Relaxed structures: Al3P2As

Biaxial strain was applied to Al3P2As in the (001) plane. Positive strain is tensile. The atoms and the rest of the lattice relaxed, so that the only stress is the imposed one.

Al3P2As (I-4m2), relaxed in r2SCAN+D4 (VASP):
{"group": "I-4m2", "cell": {"a": 3.905, "c": 16.559}, "sites": [["Al", "2b", 0, 0, 0.5], ["Al", "4e", 0, 0, 0.1628], ["As", "2c", 0, 0.5, 0.25], ["P", "4f", 0, 0.5, 0.5814]]}

Al3P2As (I-4m2), +1% biaxial strain in the (001) plane, relaxed in PBEsol (Quantum ESPRESSO):
{"group": "I-4m2", "cell": {"a": 3.955, "c": 16.427}, "sites": [["Al", "2b", 0, 0, 0.5], ["Al", "4e", 0, 0, 0.1625], ["As", "2c", 0, 0.5, 0.25], ["P", "4f", 0, 0.5, 0.5812]]}

Al3P2As (I-4m2), +1% biaxial strain in the (001) plane, relaxed in LDA (GPAW):
{"group": "I-4m2", "cell": {"a": 3.931, "c": 16.323}, "sites": [["Al", "2b", 0, 0, 0.5], ["Al", "4e", 0, 0, 0.1627], ["As", "2c", 0, 0.5, 0.25], ["P", "4f", 0, 0.5, 0.5813]]}

Al3P2As (I-4m2), +1% biaxial strain in the (001) plane, relaxed in r2SCAN+D4 (VASP):
{"group": "I-4m2", "cell": {"a": 3.944, "c": 16.392}, "sites": [["Al", "2b", 0, 0, 0.5], ["Al", "4e", 0, 0, 0.1628], ["As", "2c", 0, 0.5, 0.25], ["P", "4f", 0, 0.5, 0.5813]]}

Al3P2As (I-4m2), +2% biaxial strain in the (001) plane, relaxed in r2SCAN (VASP):
{"group": "I-4m2", "cell": {"a": 3.996, "c": 16.282}, "sites": [["Al", "2b", 0, 0, 0.5], ["Al", "4e", 0, 0, 0.1627], ["As", "2c", 0, 0.5, 0.25], ["P", "4f", 0, 0.5, 0.5813]]}

Al3P2As (I-4m2), +2% biaxial strain in the (001) plane, relaxed in PBEsol (Quantum ESPRESSO):
{"group": "I-4m2", "cell": {"a": 3.995, "c": 16.25}, "sites": [["Al", "2b", 0, 0, 0.5], ["Al", "4e", 0, 0, 0.1625], ["As", "2c", 0, 0.5, 0.25], ["P", "4f", 0, 0.5, 0.5812]]}

Al3P2As (I-4m2), +2% biaxial strain in the (001) plane, relaxed in LDA (GPAW):
{"group": "I-4m2", "cell": {"a": 3.97, "c": 16.145}, "sites": [["Al", "2b", 0, 0, 0.5], ["Al", "4e", 0, 0, 0.1627], ["As", "2c", 0, 0.5, 0.25], ["P", "4f", 0, 0.5, 0.5813]]}

Al3P2As (I-4m2), +2% biaxial strain in the (001) plane, relaxed in r2SCAN+D4 (VASP):
{"group": "I-4m2", "cell": {"a": 3.983, "c": 16.223}, "sites": [["Al", "2b", 0, 0, 0.5], ["Al", "4e", 0, 0, 0.1627], ["As", "2c", 0, 0.5, 0.25], ["P", "4f", 0, 0.5, 0.5813]]}

Al3P2As (I-4m2), +3% biaxial strain in the (001) plane, relaxed in r2SCAN (VASP):
{"group": "I-4m2", "cell": {"a": 4.035, "c": 16.111}, "sites": [["Al", "2b", 0, 0, 0.5], ["Al", "4e", 0, 0, 0.1627], ["As", "2c", 0, 0.5, 0.25], ["P", "4f", 0, 0.5, 0.5812]]}

Al3P2As (I-4m2), +3% biaxial strain in the (001) plane, relaxed in PBEsol (Quantum ESPRESSO):
{"group": "I-4m2", "cell": {"a": 4.034, "c": 16.067}, "sites": [["Al", "2b", 0, 0, 0.5], ["Al", "4e", 0, 0, 0.1624], ["As", "2c", 0, 0.5, 0.25], ["P", "4f", 0, 0.5, 0.5811]]}

Al3P2As (I-4m2), +3% biaxial strain in the (001) plane, relaxed in LDA (GPAW):
{"group": "I-4m2", "cell": {"a": 4.009, "c": 15.962}, "sites": [["Al", "2b", 0, 0, 0.5], ["Al", "4e", 0, 0, 0.1626], ["As", "2c", 0, 0.5, 0.25], ["P", "4f", 0, 0.5, 0.5812]]}

Al3P2As (I-4m2), +3% biaxial strain in the (001) plane, relaxed in r2SCAN+D4 (VASP):
{"group": "I-4m2", "cell": {"a": 4.022, "c": 16.049}, "sites": [["Al", "2b", 0, 0, 0.5], ["Al", "4e", 0, 0, 0.1626], ["As", "2c", 0, 0.5, 0.25], ["P", "4f", 0, 0.5, 0.5812]]}

Al3P2As (I-4m2), +3% biaxial strain in the (001) plane, other dimensions held, relaxed in r2SCAN (VASP):
{"group": "I-4m2", "cell": {"a": 4.035, "c": 16.612}, "sites": [["Al", "2b", 0, 0, 0.5], ["Al", "4e", 0, 0, 0.1628], ["As", "2c", 0, 0.5, 0.25], ["P", "4f", 0, 0.5, 0.5813]]}

Al3P2As (I-4m2), +3% biaxial strain in the (001) plane, other dimensions held, relaxed in PBEsol (Quantum ESPRESSO):
{"group": "I-4m2", "cell": {"a": 4.034, "c": 16.6}, "sites": [["Al", "2b", 0, 0, 0.5], ["Al", "4e", 0, 0, 0.1626], ["As", "2c", 0, 0.5, 0.25], ["P", "4f", 0, 0.5, 0.5812]]}

Al3P2As (I-4m2), +3% biaxial strain in the (001) plane, other dimensions held, relaxed in LDA (GPAW):
{"group": "I-4m2", "cell": {"a": 4.009, "c": 16.497}, "sites": [["Al", "2b", 0, 0, 0.5], ["Al", "4e", 0, 0, 0.1628], ["As", "2c", 0, 0.5, 0.25], ["P", "4f", 0, 0.5, 0.5813]]}

Al3P2As (I-4m2), +3% biaxial strain in the (001) plane, other dimensions held, relaxed in r2SCAN+D4 (VASP):
{"group": "I-4m2", "cell": {"a": 4.022, "c": 16.559}, "sites": [["Al", "2b", 0, 0, 0.5], ["Al", "4e", 0, 0, 0.1628], ["As", "2c", 0, 0.5, 0.25], ["P", "4f", 0, 0.5, 0.5813]]}
